Relaxed structures: LiSrSbS3

In LiSrSbS3, one Li atom in 4 was replaced by Co, Ni or Cd. All runs used one cell of 24 atoms, in which the atoms and the lattice relaxed.

LiSrSbS3 (P21/c), relaxed in PBE:
{"group": "P2_1/c", "cell": {"a": 6.004, "b": 12.368, "c": 8.083, "beta": 91.03}, "sites": [["Li", "4e", 0.2337, 0.2284, 0.8537], ["S", "4e", 0.1874, 0.7329, 0.1323], ["S", "4e", 0.2591, 0.0662, 0.656], ["S", "4e", 0.3192, 0.1209, 0.1376], ["Sb", "4e", 0.275, 0.5945, 0.3494], ["Sr", "4e", 0.2449, 0.5756, 0.8526]]}

Co substituting for Li in LiSrSbS3 (P21/c), 1 in 4, spin-polarized, relaxed in PBE:
24
Lattice="-5.9989 -0.0048 0.0809 0.1526 -0.0415 -7.9351 -0.0096 -12.3852 -0.0625" pbc="T T T"
S -4.76 -9.078 -6.895
Li -1.295 -9.572 -6.846
Sr -1.298 -5.258 -6.705
Sb -1.541 -1.257 -6.73
S -4.302 -5.347 -6.631
S -3.972 -1.808 -6.588
S -1.501 -11.609 -5.279
Sr -4.48 -11.524 -5.164
S -1.802 -7.751 -5.067
Sb -4.235 -7.413 -5.133
Co -4.549 -3.575 -5.132
S -0.752 -2.9 -4.987
S -4.081 -4.58 -3.016
S -4.852 -9.515 -2.893
Sb -1.619 -5.009 -2.856
Li -1.382 -9.005 -2.833
Sr -1.414 -0.93 -2.756
S -4.386 -0.809 -2.601
S -1.604 -6.974 -1.252
Sr -4.572 -7.052 -1.203
Sb -4.297 -11.193 -1.146
S -1.868 -10.84 -1.14
S -1.115 -3.339 -1.076
Li -4.593 -2.837 -1.072

Ni substituting for Li in LiSrSbS3 (P21/c), 1 in 4, spin-polarized, relaxed in PBE:
24
Lattice="-6.0163 -0.0039 0.1029 0.1834 -0.0496 -7.9113 -0.0083 -12.3762 -0.0752" pbc="T T T"
S -4.749 -9.069 -6.861
Li -1.271 -9.562 -6.833
Sr -1.295 -5.242 -6.665
Sb -1.502 -1.261 -6.703
S -4.275 -5.363 -6.602
S -3.928 -1.855 -6.543
S -1.5 -11.595 -5.275
Sr -4.487 -11.545 -5.159
Sb -4.21 -7.417 -5.097
Ni -4.565 -3.612 -5.12
S -1.779 -7.754 -5.048
S -0.71 -2.868 -4.954
S -4.097 -4.584 -3.038
S -4.862 -9.519 -2.875
Sb -1.638 -5 -2.852
Li -1.371 -8.997 -2.821
Sr -1.409 -0.921 -2.743
S -4.388 -0.806 -2.569
Sr -4.586 -7.044 -1.199
S -1.606 -6.962 -1.241
Sb -4.286 -11.188 -1.131
S -1.859 -10.825 -1.14
S -1.114 -3.335 -1.073
Li -4.607 -2.832 -1.063

Cd substituting for Li in LiSrSbS3 (P21/c), 1 in 4, relaxed in PBE:
24
Lattice="-5.9908 0.0077 0.0007 0.0447 -0.0641 -8.0607 0.0153 -12.3506 -0.0991" pbc="T T T"
S -4.791 -9.082 -7.067
S -4.204 -1.444 -6.96
Li -1.318 -9.553 -6.932
S -4.394 -5.42 -6.905
Sr -1.422 -5.323 -6.949
Sb -1.417 -1.135 -6.92
S -1.462 -11.571 -5.389
Sr -4.461 -11.427 -5.291
Sb -4.319 -7.395 -5.27
S -1.864 -7.689 -5.162
Cd -4.514 -3.305 -5.174
S -1.217 -2.928 -5.14
S -4.187 -4.753 -3.055
S -4.833 -9.506 -3.016
Li -1.354 -9.026 -2.883
Sb -1.385 -5.028 -2.893
Sr -1.476 -0.955 -2.837
S -4.449 -0.855 -2.754
Sr -4.505 -7.128 -1.299
S -1.51 -7.008 -1.323
Sb -4.381 -11.233 -1.25
Li -4.654 -2.869 -1.21
S -1.907 -10.942 -1.138
S -1.145 -3.308 -1.093
